Relaxed structures: Ga3Al2P5

Films of Ga3Al2P5 with (100) faces were cut to different thicknesses. Each has the bulk's composition, and bare surfaces. Indices refer to the conventional cell of the ordered crystal (C2). On the cubic axes of the simpler crystal in which Al and Ga aren't told apart, (100) is of the type {310}. The in-plane lattice was held at the bulk's, and all atoms relaxed.

Ga3Al2P5 (C2), relaxed in HSE06:
{"group": "C2", "cell": {"a": 12.23, "b": 5.47, "c": 8.648, "beta": 134.99}, "sites": [["Al", "4c", 0.1, 0.5002, 0.7999], ["Ga", "2a", 0, 0, 0], ["Ga", "4c", 0.2002, 0.9999, 0.6], ["P", "2b", 0, 0.7499, 0.5], ["P", "4c", 0.0998, 0.2501, 0.2999], ["P", "4c", 0.2001, 0.7499, 0.0999]]}

The (100) surface of Ga3Al2P5 (C2), 4.3 Å film, relaxed in HSE06:
10
Lattice="8.6487 0 0 0 5.4695 0 0 0 16.4549" pbc="T T F"
Ga 7.72 4.913 5.708
P 3.718 0.571 6.388
P 5.23 4.371 6.652
Al 2.249 5.123 7.936
Ga 4.324 2.32 8.227
P -0.001 4.644 8.227
Al 6.399 5.123 8.519
P 3.417 4.371 9.803
P 4.929 0.571 10.067
Ga 0.928 4.913 10.747

The (100) surface of Ga3Al2P5 (C2), 4.3 Å film, relaxed in PBEsol:
10
Lattice="8.6204 0 0 0 5.4522 0 0 0 16.4549" pbc="T T F"
Ga 7.661 5.088 5.819
P 3.737 0.528 6.36
P 5.232 4.319 6.623
Al 2.275 5.026 7.903
Ga 4.31 2.27 8.227
P -0.001 4.61 8.227
Al 6.345 5.026 8.552
P 3.387 4.319 9.832
P 4.882 0.528 10.095
Ga 0.958 5.088 10.635

The (100) surface of Ga3Al2P5 (C2), 4.3 Å film, relaxed in r2SCAN:
10
Lattice="8.6361 0 0 0 5.4644 0 0 0 16.4549" pbc="T T F"
Ga 7.673 5.078 5.772
P 3.724 0.518 6.367
P 5.25 4.335 6.633
Al 2.26 5.051 7.913
Ga 4.317 2.263 8.227
P -0.001 4.659 8.227
Al 6.375 5.051 8.542
P 3.385 4.335 9.822
P 4.911 0.518 10.087
Ga 0.962 5.078 10.683

The (100) surface of Ga3Al2P5 (C2), 8.6 Å film, relaxed in HSE06:
20
Lattice="8.6487 0 0 0 5.4695 0 0 0 20.7657" pbc="T T F"
Ga 7.78 4.028 6.236
P 4.054 0.639 6.696
P 5.478 4.465 7.34
Al 2.059 0.096 7.819
P 0.023 1.288 7.937
Ga 4.361 2.492 8.267
Al 6.917 0.007 8.999
P 2.568 3.759 9.188
Ga 0.72 2.46 9.913
P 5.279 1.277 10.104
P 7.693 4.012 10.662
Ga 3.603 5.195 10.853
P 1.755 1.025 11.578
Al 6.055 2.741 11.767
Ga 8.61 5.226 12.498
P 4.299 4.023 12.829
Al 2.263 2.831 12.947
P 7.494 1.73 13.426
P 0.268 3.374 14.069
Ga 5.192 1.293 14.53

The (100) surface of Ga3Al2P5 (C2), 8.6 Å film, relaxed in PBEsol:
20
Lattice="8.6204 0 0 0 5.4522 0 0 0 20.7657" pbc="T T F"
P 4.095 0.632 6.668
Ga 8.217 3.773 6.89
P 5.55 4.421 7.284
Al 2.03 0.087 7.726
P 0.022 1.363 8.031
Ga 4.369 2.51 8.218
Al 6.847 0.041 8.998
P 2.568 3.769 9.156
Ga 0.751 2.51 9.992
P 5.231 1.338 10.096
P 7.698 4.064 10.669
Ga 3.557 5.237 10.774
P 1.74 1.043 11.61
Al 6.082 2.767 11.767
Ga 8.56 5.236 12.548
P 4.287 4.089 12.735
Al 2.278 2.813 13.04
P 7.379 1.695 13.482
Ga 4.712 1.047 13.876
P 0.213 3.358 14.098

The (100) surface of Ga3Al2P5 (C2), 8.6 Å film, relaxed in r2SCAN:
20
Lattice="8.6361 0 0 0 5.4644 0 0 0 20.7657" pbc="T T F"
Ga 7.903 3.917 6.401
P 4.075 0.641 6.677
P 5.51 4.441 7.32
Al 2.05 0.099 7.765
P 0.023 1.319 7.967
Ga 4.36 2.499 8.254
Al 6.897 0.019 9.001
P 2.566 3.777 9.168
Ga 0.739 2.484 9.931
P 5.26 1.295 10.1
P 7.693 4.027 10.666
Ga 3.578 5.217 10.834
P 1.75 1.045 11.598
Al 6.055 2.752 11.764
Ga 8.592 5.231 12.512
P 4.293 4.051 12.798
Al 2.266 2.831 13.001
P 7.443 1.709 13.445
P 0.241 3.373 14.089
Ga 5.049 1.185 14.365

The (100) surface of Ga3Al2P5 (C2), 12.9 Å film, relaxed in HSE06:
30
Lattice="8.6487 0 0 0 5.4695 0 0 0 25.0766" pbc="T T F"
Ga 7.832 4.11 6.288
P 4.073 0.7 6.66
P 5.507 4.533 7.323
Al 2.053 0.152 7.754
P 0.005 1.301 7.973
Ga 4.378 2.575 8.205
P 2.565 3.834 9.126
Al 6.918 5.467 9.071
Ga 0.757 2.527 9.895
P 5.245 1.342 10.032
P 7.754 3.989 10.765
Ga 3.494 5.356 10.776
P 1.705 1.223 11.632
Al 6.077 2.661 11.762
P 4.323 4.029 12.538
Ga 8.648 5.312 12.538
Al 2.569 2.661 13.314
P 6.941 1.223 13.445
P 0.893 3.989 14.312
Ga 5.153 5.356 14.301
P 3.401 1.342 15.045
Ga 7.889 2.527 15.182
P 6.082 3.834 15.951
Al 1.728 5.467 16.006
Ga 4.268 2.575 16.872
P 8.642 1.301 17.104
Al 6.594 0.152 17.322
P 3.139 4.533 17.754
P 4.574 0.7 18.417
Ga 0.814 4.11 18.789

The (100) surface of Ga3Al2P5 (C2), 12.9 Å film, relaxed in PBEsol:
30
Lattice="8.6204 0 0 0 5.4522 0 0 0 25.0766" pbc="T T F"
P 4.109 0.68 6.649
Ga 8.124 3.86 6.785
P 5.558 4.474 7.294
Al 2.036 0.154 7.708
P 8.613 1.36 8.018
Ga 4.371 2.57 8.192
Al 6.869 0.014 9.076
P 2.565 3.839 9.128
Ga 0.767 2.559 9.929
P 5.208 1.361 10.038
P 7.733 4.013 10.777
Ga 3.476 5.357 10.766
P 1.702 1.237 11.634
Al 6.055 2.678 11.766
P 4.309 4.055 12.538
Ga 8.619 5.327 12.538
Al 2.563 2.678 13.311
P 6.916 1.237 13.443
P 0.885 4.013 14.3
Ga 5.142 5.357 14.311
P 3.41 1.361 15.038
Ga 7.851 2.559 15.148
P 6.053 3.839 15.948
Al 1.749 0.014 16.001
Ga 4.247 2.57 16.885
P 0.005 1.36 17.058
Al 6.582 0.154 17.368
P 3.06 4.474 17.783
Ga 0.494 3.86 18.292
P 4.509 0.68 18.428

The (100) surface of Ga3Al2P5 (C2), 12.9 Å film, relaxed in r2SCAN:
30
Lattice="8.6361 0 0 0 5.4644 0 0 0 25.0766" pbc="T T F"
Ga 7.911 4.001 6.412
P 4.086 0.694 6.647
P 5.529 4.502 7.311
Al 2.04 0.15 7.716
P 0.002 1.33 7.991
Ga 4.37 2.572 8.203
Al 6.903 0.006 9.069
P 2.562 3.846 9.121
Ga 0.767 2.544 9.906
P 5.23 1.347 10.033
P 7.748 4 10.768
Ga 3.483 5.36 10.777
P 1.703 1.232 11.635
Al 6.068 2.669 11.758
P 4.317 4.039 12.538
Ga 8.635 5.321 12.538
Al 2.566 2.669 13.319
P 6.931 1.232 13.442
P 0.886 4 14.309
Ga 5.151 5.36 14.299
P 3.404 1.347 15.044
Ga 7.866 2.544 15.17
Al 1.73 0.006 16.008
P 6.072 3.846 15.956
Ga 4.264 2.572 16.874
P 8.631 1.33 17.085
Al 6.593 0.15 17.361
P 3.104 4.502 17.765
P 4.548 0.694 18.429
Ga 0.723 4.001 18.664

The (100) surface of Ga3Al2P5 (C2), 17.2 Å film, relaxed in HSE06:
40
Lattice="8.6487 0 0 0 5.4695 0 0 0 29.3875" pbc="T T F"
Ga 7.853 4.094 6.3
P 4.077 0.722 6.639
P 5.512 4.553 7.305
Al 2.058 0.187 7.742
P 0.015 1.344 7.981
Ga 4.376 2.597 8.191
Al 6.919 0.031 9.049
P 2.568 3.867 9.112
Ga 0.77 2.57 9.905
P 5.238 1.358 10.017
P 7.749 4.032 10.747
Ga 3.493 5.363 10.781
P 1.733 1.261 11.64
Al 6.064 2.701 11.727
Ga 0.005 5.372 12.502
P 4.311 4.034 12.555
P 6.936 1.283 13.404
Al 2.583 2.639 13.387
P 0.864 4.021 14.251
Ga 5.186 5.402 14.267
P 3.457 1.286 15.137
Ga 7.784 2.667 15.121
P 6.034 4.018 15.984
Al 1.739 5.374 16
P 0.011 1.299 16.833
Ga 4.316 2.637 16.886
P 2.589 3.996 17.747
Al 6.906 5.436 17.66
P 5.221 1.298 18.641
Ga 0.828 2.628 18.606
P 7.732 4.093 19.37
Ga 3.551 5.305 19.482
P 1.753 1.132 20.275
Al 6.051 2.766 20.338
Ga 8.594 5.331 21.196
P 4.307 4.079 21.406
Al 2.264 2.922 21.646
P 7.458 1.818 22.082
P 0.244 3.457 22.748
Ga 5.118 1.359 23.087

The (100) surface of Ga3Al2P5 (C2), 17.2 Å film, relaxed in PBEsol:
40
Lattice="8.6204 0 0 0 5.4522 0 0 0 29.3875" pbc="T T F"
P 4.11 0.693 6.635
Ga 8.154 3.851 6.808
P 5.561 4.484 7.282
Al 2.035 0.174 7.695
P 0.003 1.395 8.041
Ga 4.367 2.582 8.184
Al 6.865 0.04 9.058
P 2.566 3.864 9.119
P 5.2 1.37 10.033
Ga 0.78 2.595 9.954
P 7.728 4.054 10.766
Ga 3.472 5.358 10.773
P 1.728 1.265 11.652
Al 6.043 2.714 11.737
Ga 0 5.379 12.516
P 4.291 4.051 12.554
P 6.915 1.3 13.416
Al 2.576 2.648 13.391
P 0.854 4.026 14.249
Ga 5.169 5.406 14.262
P 3.453 1.3 15.138
Ga 7.758 2.68 15.126
P 6.013 4.026 15.972
Al 1.731 5.374 15.996
P 0.016 1.325 16.833
Ga 4.307 2.653 16.871
P 2.58 3.991 17.736
Al 6.884 5.44 17.651
P 5.2 1.327 18.622
Ga 0.835 2.632 18.615
P 7.728 4.096 19.355
Ga 3.527 5.322 19.434
P 1.741 1.138 20.268
Al 6.062 2.767 20.33
Ga 8.561 5.308 21.203
P 4.304 4.121 21.346
Al 2.272 2.9 21.692
P 7.366 1.758 22.105
Ga 4.774 1.124 22.58
P 0.197 3.419 22.752

The (100) surface of Ga3Al2P5 (C2), 17.2 Å film, relaxed in r2SCAN:
40
Lattice="8.6361 0 0 0 5.4644 0 0 0 29.3875" pbc="T T F"
Ga 7.947 3.976 6.44
P 4.092 0.712 6.63
P 5.538 4.516 7.297
Al 2.043 0.178 7.7
P 0.012 1.371 8.006
Ga 4.368 2.59 8.192
Al 6.902 0.037 9.05
P 2.565 3.877 9.11
Ga 0.781 2.586 9.922
P 5.223 1.362 10.023
P 7.743 4.042 10.753
Ga 3.482 5.366 10.782
P 1.729 1.266 11.646
Al 6.056 2.708 11.728
Ga 0.003 5.378 12.507
P 4.304 4.044 12.554
P 6.926 1.291 13.408
Al 2.581 2.646 13.39
P 0.859 4.025 14.25
Ga 5.179 5.406 14.265
P 3.456 1.293 15.138
Ga 7.772 2.674 15.122
P 6.025 4.023 15.979
Al 1.734 5.378 15.998
P 0.011 1.312 16.834
Ga 4.312 2.645 16.881
P 2.586 3.998 17.742
Al 6.895 5.44 17.66
P 5.208 1.31 18.635
Ga 0.833 2.634 18.606
P 7.728 4.094 19.365
Ga 3.534 5.318 19.466
P 1.75 1.145 20.278
Al 6.049 2.769 20.337
Ga 8.583 5.322 21.196
P 4.303 4.103 21.382
Al 2.272 2.91 21.687
P 7.413 1.784 22.091
P 0.223 3.444 22.758
Ga 5.005 1.244 22.947
